Crystal record: Mo2Br7Cl (Cm)

This crystal was modelled from MoBr4 (C2/m) by replacing 12.5% of the Br by Cl in an ordered pattern.

We optimised the atoms and lattice with plane-wave r2SCAN+rVV10, keeping the symmetry.

Computing times, on virtual CPUs of a shared AMD EPYC server
Method | k-points | One run
r2SCAN+rVV10 | 6×6×5 | 3.1 min on 2 CPUs
HSE06 | 6×6×5 | 2.2 min on 12 CPUs
PBEsol+DMFT (w2dynamics) | 6×6×6 | not given
One run is the wall time to compute the 10-atom cell from scratch, at fixed geometry with those k-points, plus any analysis of its bands, orbitals and charges, which differs between methods. DMFT's k-points and times are for primitive cells, which can have fewer atoms, and one run covers its bands and all the iterations of its loop.

r2SCAN+rVV10 often misses the gap of magnetic compounds like this one. The formation energy's elemental references include the Br2 molecule. The spins were started parallel, and another order may lie lower.

data_Mo2Br7Cl
_symmetry_space_group_name_H-M 'Cm'
_symmetry_Int_Tables_number 8
_cell_length_a 12.107
_cell_length_b 6.876
_cell_length_c 8.594
_cell_angle_alpha 90
_cell_angle_beta 131.73
_cell_angle_gamma 90
loop_
_atom_site_label
_atom_site_fract_x
_atom_site_fract_y
_atom_site_fract_z
Cl1 0.2089 0 0.1687
Br1 0.7772 0 0.8193
Br2 0.3117 0 0.8487
Br3 0.6936 0 0.1568
Br4 0.0365 0.2407 0.316
Br5 0.4665 0.259 0.6861
Mo1 0.0013 0.209 0.0011

Property | r2SCAN+rVV10
Formation energy (eV/atom) | −0.921
Spin moment per atom (μB) | 0.20
Volume per atom (Å³) | 26.69
Bulk modulus (GPa) | 21
Shear modulus (GPa) | 12

It has no band gap in r2SCAN+rVV10. Dynamical mean-field theory (PBEsol+DMFT in w2dynamics; U = 3.7 eV and J = 0.53 eV on Mo d; a static U of 3 eV on Br p and 4 eV on Cl p) describes the paramagnet at 600 K. Such results depend on U and J, and some true Mott insulators stay metals. The paramagnet is a metal whose quasiparticles are damped, so its mass enhancement is rough. It has a mass enhancement of 1.6 and unscreened d moments of up to 0.8 μB.

At 0 K, rVV10 in a DFT program finds no imaginary vibration at the zone centre.